Relaxed structures: TiNi8

Films of TiNi8 with (100) faces were cut to different thicknesses. Each has the bulk's composition, and bare surfaces. Indices refer to the conventional cell of the ordered crystal (I4/mmm). On the cubic axes of the simpler crystal in which Ti and Ni aren't told apart, (100) is of the type {110}. The in-plane lattice was held at the bulk's, and all atoms relaxed.

The (100) surface of TiNi8 (I4/mmm), 3.7 Å film, spin-polarized, relaxed in r2SCAN:
9
Lattice="7.4743 0 0 0 3.5144 0 0 0 15.5073" pbc="T T F"
Ni 0 0 6.633
Ni 2.467 0 6.565
Ni 5.008 0 6.565
Ni 1.219 1.757 7.754
Ti 3.737 1.757 7.754
Ni 6.256 1.757 7.754
Ni 0 0 8.875
Ni 2.467 0 8.942
Ni 5.008 0 8.942

The (100) surface of TiNi8 (I4/mmm), 3.7 Å film, spin-polarized, relaxed in PBEsol:
9
Lattice="7.4304 0 0 0 3.5059 0 0 0 15.5073" pbc="T T F"
Ni 0 0 6.637
Ni 2.459 0 6.571
Ni 4.971 0 6.571
Ni 1.215 1.753 7.754
Ti 3.715 1.753 7.754
Ni 6.215 1.753 7.754
Ni 0 0 8.87
Ni 2.459 0 8.937
Ni 4.971 0 8.937

The (100) surface of TiNi8 (I4/mmm), 7.4 Å film, spin-polarized, relaxed in r2SCAN:
18
Lattice="7.4743 0 0 0 3.5144 0 0 0 19.2225" pbc="T T F"
Ni 2.455 0 6.546
Ni 5.02 0 6.546
Ni 0 0 6.613
Ti 3.737 1.757 7.673
Ni 1.212 1.757 7.753
Ni 6.262 1.757 7.753
Ni 0 0 9.009
Ni 2.478 0 8.991
Ni 4.996 0 8.991
Ni 1.259 1.757 10.231
Ni 3.737 1.757 10.214
Ni 6.215 1.757 10.231
Ti 0 0 11.55
Ni 2.525 0 11.47
Ni 4.95 0 11.47
Ni 3.737 1.757 12.61
Ni 1.283 1.757 12.676
Ni 6.192 1.757 12.676

The (100) surface of TiNi8 (I4/mmm), 7.4 Å film, spin-polarized, relaxed in PBEsol:
18
Lattice="7.4304 0 0 0 3.5059 0 0 0 19.2225" pbc="T T F"
Ni 0 0 6.647
Ni 2.434 0 6.562
Ni 4.996 0 6.562
Ti 3.715 1.753 7.681
Ni 1.212 1.753 7.774
Ni 6.218 1.753 7.774
Ni 0 0 9.011
Ni 2.464 0 8.987
Ni 4.967 0 8.987
Ni 1.251 1.753 10.235
Ni 3.715 1.753 10.211
Ni 6.179 1.753 10.235
Ni 2.503 0 11.448
Ni 4.927 0 11.448
Ti 0 0 11.541
Ni 3.715 1.753 12.576
Ni 1.281 1.753 12.66
Ni 6.149 1.753 12.66

The (100) surface of TiNi8 (I4/mmm), 11.1 Å film, spin-polarized, relaxed in r2SCAN:
27
Lattice="7.4743 0 0 0 3.5144 0 0 0 22.9377" pbc="T T F"
Ni 2.459 0 6.537
Ni 5.016 0 6.537
Ni 0 0 6.589
Ni 1.215 1.757 7.732
Ti 3.737 1.757 7.671
Ni 6.26 1.757 7.732
Ni 0 0 8.979
Ni 2.486 0 8.989
Ni 4.989 0 8.989
Ni 1.266 1.757 10.216
Ni 3.737 1.757 10.233
Ni 6.208 1.757 10.216
Ti 0 0 11.469
Ni 2.514 0 11.469
Ni 4.961 0 11.469
Ni 1.266 1.757 12.722
Ni 3.737 1.757 12.705
Ni 6.208 1.757 12.722
Ni 2.486 0 13.949
Ni 4.989 0 13.949
Ni 0 0 13.959
Ni 1.215 1.757 15.206
Ni 6.26 1.757 15.206
Ti 3.737 1.757 15.267
Ni 0 0 16.349
Ni 2.459 0 16.401
Ni 5.016 0 16.401

The (100) surface of TiNi8 (I4/mmm), 11.1 Å film, spin-polarized, relaxed in PBEsol:
27
Lattice="7.4304 0 0 0 3.5059 0 0 0 22.9377" pbc="T T F"
Ni 0 0 6.628
Ni 2.442 0 6.569
Ni 4.988 0 6.569
Ti 3.715 1.753 7.708
Ni 1.215 1.753 7.755
Ni 6.215 1.753 7.755
Ni 0 0 8.981
Ni 2.469 0 9.007
Ni 4.962 0 9.007
Ni 1.257 1.753 10.223
Ni 3.715 1.753 10.236
Ni 6.174 1.753 10.223
Ti 0 0 11.469
Ni 2.493 0 11.469
Ni 4.938 0 11.469
Ni 1.257 1.753 12.714
Ni 3.715 1.753 12.702
Ni 6.174 1.753 12.714
Ni 2.469 0 13.931
Ni 4.962 0 13.931
Ni 0 0 13.957
Ni 1.215 1.753 15.183
Ti 3.715 1.753 15.23
Ni 6.215 1.753 15.183
Ni 0 0 16.309
Ni 2.442 0 16.369
Ni 4.988 0 16.369
